Relaxed structures: Sc2AsTe

In Sc2AsTe, one Te atom in 7 was replaced by Cl, Se or Br. All runs used one cell of 28 atoms, in which the atoms and the lattice relaxed.

Cl substituting for Te in Sc2AsTe (R-3m), 1 in 7, relaxed in r2SCAN:
{"group": "R-3", "cell": {"a": 10.494, "c": 20.01}, "sites": [["As", "3b", 0, 0, 0.5], ["As", "18f", 0.0475, 0.8101, 0.1658], ["Cl", "3a", 0, 0, 0], ["Sc", "6c", 0, 0, 0.2375], ["Sc", "18f", 0.0474, 0.8066, 0.9033], ["Sc", "18f", 0.048, 0.8096, 0.4288], ["Te", "18f", 0.0501, 0.8089, 0.6667]]}

Cl substituting for Te in Sc2AsTe (R-3m), 1 in 7, relaxed in PBEsol:
{"group": "R-3", "cell": {"a": 10.356, "c": 19.761}, "sites": [["As", "3a", 0, 0, 0], ["As", "18f", 0.0468, 0.2377, 0.6662], ["Cl", "3b", 0, 0, 0.5], ["Sc", "6c", 0, 0, 0.2621], ["Sc", "18f", 0.0466, 0.2386, 0.4041], ["Sc", "18f", 0.048, 0.2384, 0.9284], ["Te", "18f", 0.0499, 0.2406, 0.1667]]}

Se substituting for Te in Sc2AsTe (R-3m), 1 in 7, relaxed in r2SCAN:
{"group": "R-3", "cell": {"a": 10.496, "c": 19.894}, "sites": [["As", "3a", 0, 0, 0], ["As", "18f", 0.0446, 0.2385, 0.6674], ["Sc", "6c", 0, 0, 0.2626], ["Sc", "18f", 0.0445, 0.2288, 0.4072], ["Sc", "18f", 0.0485, 0.2392, 0.9287], ["Se", "3b", 0, 0, 0.5], ["Te", "18f", 0.049, 0.2387, 0.1668]]}

Se substituting for Te in Sc2AsTe (R-3m), 1 in 7, relaxed in PBEsol:
{"group": "R-3", "cell": {"a": 10.361, "c": 19.655}, "sites": [["As", "3b", 0, 0, 0.5], ["As", "18f", 0.044, 0.8054, 0.1676], ["Sc", "6c", 0, 0, 0.2376], ["Sc", "18f", 0.0438, 0.8159, 0.9077], ["Sc", "18f", 0.0487, 0.8095, 0.4283], ["Se", "3a", 0, 0, 0], ["Te", "18f", 0.0489, 0.8106, 0.6669]]}

Br substituting for Te in Sc2AsTe (R-3m), 1 in 7, relaxed in r2SCAN:
{"group": "R-3", "cell": {"a": 10.513, "c": 20.056}, "sites": [["As", "3b", 0, 0, 0.5], ["As", "18f", 0.0487, 0.8116, 0.1655], ["Br", "3a", 0, 0, 0], ["Sc", "6c", 0, 0, 0.2375], ["Sc", "18f", 0.0476, 0.8094, 0.4288], ["Sc", "18f", 0.0487, 0.8047, 0.9026], ["Te", "18f", 0.0494, 0.8088, 0.6666]]}

Br substituting for Te in Sc2AsTe (R-3m), 1 in 7, relaxed in PBEsol:
{"group": "R-3", "cell": {"a": 10.375, "c": 19.809}, "sites": [["As", "3b", 0, 0, 0.5], ["As", "18f", 0.0483, 0.811, 0.1657], ["Br", "3a", 0, 0, 0], ["Sc", "6c", 0, 0, 0.238], ["Sc", "18f", 0.0476, 0.8094, 0.4285], ["Sc", "18f", 0.0483, 0.8059, 0.9034], ["Te", "18f", 0.0492, 0.809, 0.6666]]}
